Relaxed structures: CoSi

The amount of Pt in CoSi was varied, by putting it in place of one Co atom in cells of 32, 16 and 8 atoms. In each cell the atoms and the lattice relaxed.

Pt substituting for Co in CoSi (Pm-3m), 6.25% Pt, spin-polarized, relaxed in PBEsol (VASP):
{"group": "Fm-3m", "cell": {"a": 11.105}, "sites": [["Co", "4b", 0, 0, 0.5], ["Co", "8c", 0.25, 0.25, 0.25], ["Co", "24d", 0, 0.25, 0.25], ["Co", "24e", 0, 0, 0.2517], ["Pt", "4a", 0, 0, 0], ["Si", "32f", 0.1242, 0.1242, 0.3758], ["Si", "32f", 0.1303, 0.1303, 0.1303]]}

Pt substituting for Co in CoSi (Pm-3m), 12.5% Pt, spin-polarized, relaxed in PBEsol (VASP):
{"group": "Pm-3m", "cell": {"a": 5.596}, "sites": [["Co", "1b", 0.5, 0.5, 0.5], ["Co", "3c", 0, 0.5, 0.5], ["Co", "3d", 0, 0, 0.5], ["Pt", "1a", 0, 0, 0], ["Si", "8g", 0.259, 0.259, 0.259]]}

Pt substituting for Co in CoSi (Pm-3m), 25% Pt, spin-polarized, relaxed in PBEsol (VASP):
{"group": "Im-3m", "cell": {"a": 5.696}, "sites": [["Co", "6b", 0, 0, 0.5], ["Pt", "2a", 0, 0, 0], ["Si", "8c", 0.25, 0.25, 0.25]]}
